Ge4SSe6Te (P3m1)

Ge4SSe6Te was modelled from Pt4SSe6Te (P3m1; itself made from PtSe2 by substitution) by replacing Pt by Ge.

The geometry is from r2SCAN+D3(BJ) (500 eV cutoff) under symmetry constraints. Values from the hybrid HSE06+D3(BJ) and rVV10 follow a separate relaxation.

Computing times, on virtual CPUs of a shared Intel Xeon server
Method | k-points | One run
r2SCAN+D3(BJ) | 10×10×2 | 2 min on 2 CPUs
rVV10 | 10×10×2 | 2.9 min on 1 CPU
r2SCAN+SOC | 10×10×2 | 5.3 min on 2 CPUs
HSE06+D3(BJ) | 10×10×2 | 3.7 min on 12 CPUs
One run is the wall time to compute the 12-atom cell from scratch, at fixed geometry with those k-points, plus any analysis of its bands, orbitals and charges, which differs between methods.

The cell's proportions changed by 26% as it relaxed. The formation energy's elemental references include the S8 molecule. HSE06+D3(BJ): In tests on layered crystals, this functional made a layer's own lattice about 1% too small, and put the layers about 3% too close. HSE06+D3(BJ) tends to make a metal's bands too wide and its moments too large, so a GGA is often nearer to measurement. The density of states is a broadened average over interpolated bands, and can be 20% or more from the value at the Fermi level itself.

The crystal is trigonal, P3m1 (No. 156), with a = 3.578 Å, c = 24.911 Å. Its sites are S 1b (1/3, 2/3, 0.0556); Se 1c (2/3, 1/3, 0.1754), 1c (2/3, 1/3, 0.4459), 1c (2/3, 1/3, 0.6933), 1b (1/3, 2/3, 0.5659), 1c (2/3, 1/3, 0.9417), 1b (1/3, 2/3, 0.8131); Te 1b (1/3, 2/3, 0.3149); Ge 1a (0, 0, 0.0011), 1a (0, 0, 0.2337), 1a (0, 0, 0.5063), 1a (0, 0, 0.7532).

Formation energy (eV/atom): r2SCAN+D3(BJ) gives −0.145, HSE06+D3(BJ) gives −0.169, rVV10 gives −0.083
Volume per atom (Å³): r2SCAN+D3(BJ) gives 23.01, HSE06+D3(BJ) gives 21.58, rVV10 gives 23.97
Bulk modulus (GPa): r2SCAN+D3(BJ) gives 33
Density of states within 0.4 eV of E_F (states/eV per atom): r2SCAN+D3(BJ) gives 0.28, HSE06+D3(BJ) gives 0.18, rVV10 gives 0.44

It has no band gap in r2SCAN+D3(BJ), and the states at the Fermi level are mainly Se p and Te p. It has none in HSE06+D3(BJ) either.

At 0 K, rVV10 finds a vibration that is very soft or unstable.